Crystal record: Ba3PbO4 (Cmmm)

Ba3PbO4 was modelled from Ba3SrO4 (Cmmm) by replacing Sr by Pb.

How was it computed?
We optimised the atoms and lattice with plane-wave HSE06 in our DFT code, keeping the symmetry. For comparison we relaxed it with r2SCAN (our DFT code) and the machine-learned potential MACE-MPA-0.

Computing times, on virtual CPUs of a shared AMD EPYC server
Method | k-points | One run
HSE06 (our DFT code) | 4×4×7 | 66 s on 2 CPUs
r2SCAN (our DFT code) | 4×4×7 | 38 s on 1 CPU
TPSS (VASP) | 4×4×7 | not given
MGGAC (VASP) | 4×4×7 | not given
revM11 (VASP) | 2×2×4 | not given
HSE06+BSE (VASP) | 4×4×7 | not given
MACE-MPA-0 | n/a | under 1 s on 1 CPU
One run is the wall time to compute the 8-atom cell from scratch, at fixed geometry with those k-points, plus any analysis of its bands, orbitals and charges, which differs between methods. The time of a method with +BSE in its name includes its semilocal bands and screening, but not the run whose gap it borrows.

A machine-learned potential finds that this structure, once disturbed, distorts and gains at least 24 meV per atom. Spin-orbit coupling is left out of the properties listed below, though the crystal holds Pb.

Where are the atoms?
The crystal is orthorhombic (Cmmm). Its primitive cell in extended XYZ format, in Å:
8
Lattice="3.8526 -5.4345 0 3.8526 5.4345 0 0 0 3.8656" pbc="T T T"
O 1.932 0 1.933
O 5.773 0 1.933
O 3.853 -2.693 0
O 3.853 2.693 0
Pb 3.853 0 0
Ba 0 0 0
Ba 1.926 2.717 1.933
Ba 1.926 -2.717 1.933

What is known of its stability?
At 0 K, PBEsol in the program VASP finds it unstable, with imaginary vibration at the zone centre (down to 128i cm⁻¹).

What does the calculation predict?
Property | Method and value
Band gap (eV) | HSE06 gives 3.17, r2SCAN gives 2.55
Formation energy (eV/atom) | HSE06 gives −2.121, r2SCAN gives −2.337, MACE-MPA-0 gives −2.228
Volume per atom (Å³) | HSE06 gives 20.23, r2SCAN gives 20.35, MACE-MPA-0 gives 20.99
Bulk modulus (GPa) | MACE-MPA-0 gives 71
Harmonic-mean electron mass (m_e) | HSE06 gives 0.561

In HSE06 the gap is indirect. revM11 typically makes a semiconductor's gap 4.3 eV too wide. The hybrid revM11 in the program VASP disagrees on the band gap, giving 7.96 eV. LDA in our DFT code disagrees on the bulk modulus, giving 91 GPa. Excitons were added by the Bethe-Salpeter equation (HSE06+BSE, in VASP), on r2SCAN bands moved rigidly to the gap of HSE06. The equation's k-mesh and limited bands can put its refractive index 5% off, or 10% near the absorption edge. HSE06's gap is often 1 to 3 eV too narrow in a wide-gap crystal, and about 1 eV in a thin film, which puts the excitons too low by as much, and an index up to 15% too high. In HSE06+BSE, the mean refractive index at 589 nm is 2.46.